Crystal record: Mn5Fe5Si6 (Amm2)

The starting structure is Materials Project mp-1221407.

Method
VASP relaxed the atoms and the lattice in PBE, with PBE PAW potentials (Si, Mn_pv, Fe_pv), a 520 eV cutoff, Gaussian smearing of 0.1 eV and 6×5×5 k-points along the computed cell's own vectors. The spins are collinear and spin–orbit coupling is left out, so no moment has an orbital part. An atom's moment is the part within a sphere round it, so the atoms' moments needn't add up to the cell's. In a test, such moments on V to Ni lay typically 0.2 to 0.4 μB from measured ordered moments. In a test, a search of spin orders like the one below ended with antiparallel spins for three in four known antiferromagnets, and with parallel ones for seven in eight ferromagnets.

Computing times, on virtual CPUs of a shared Intel Xeon server
Method | k-points | Work | Runs | Total CPU time
PBE (VASP) | 6×5×5 | 1 cell of 16 atoms, relaxed | 6 | 8.3 h
A total includes any relaxation, mostly from another method's geometry, and further runs for band edges, spin states, other properties or references, whose cells and meshes can differ.

The PBE formation energy is against the pure elements, each relaxed by the same method, and has no fitted corrections. In a test on known compounds, such values lay typically 0.05 eV per atom from measured enthalpies, and over 0.18 in one case of ten. It doesn't show whether the crystal is stable against other compounds.

Results
Property | Method and value
Net spin moment of the 16-atom cell | PBE gives 20.46 μB
Formation energy | PBE gives −0.368 eV/atom
Volume | PBE gives 11.86 Å³ per atom

In PBE the state given has parallel spins, and no gap or one of under 0.1 eV. Its spins started with sizes of 4 μB on Mn and 3 μB on Fe. The crystal was first relaxed from a start with parallel spins, and two other patterns of signs were then tried at that geometry. The first state is the one given. The nearest other had antiparallel spins that don't cancel, with a net moment of 17.10 μB for this cell, and lay 25 meV per atom of Fe or Mn above it. An order that wasn't tried may lie lower. The relaxation kept the symmetry of the atoms and their starting spins. Any distortions of under 0.02 Å were then averaged out.

Structure
The crystal is orthorhombic (Amm2). Its 16-atom cell in fractional coordinates:
a, b, c = 4.692, 6.796, 6.796 Å; α, β, γ = 118.87°, 90°, 90°
Si 0 0.5959 0.5959
Si 0 0.3977 0.0055
Si 0 0.0055 0.3977
Si 0.5 0.402 0.402
Si 0.5 0.5974 0.999
Si 0.5 0.999 0.5974
Mn 0 0.7632 0.9982
Mn 0 0.9982 0.7632
Mn 0.5 0.7537 0.7537
Mn 0.5 0.2287 0.9996
Mn 0.5 0.9996 0.2287
Fe 0.7496 0.3319 0.6709
Fe 0.7496 0.6709 0.3319
Fe 0.2504 0.6709 0.3319
Fe 0.2504 0.3319 0.6709
Fe 0 0.2543 0.2543

Spin moments in μB, in the same order of atoms:
PBE: −0.09 −0.09 −0.09 −0.09 −0.10 −0.10 2.80 2.80 2.42 2.76 2.76 1.50 1.50 1.50 1.50 1.73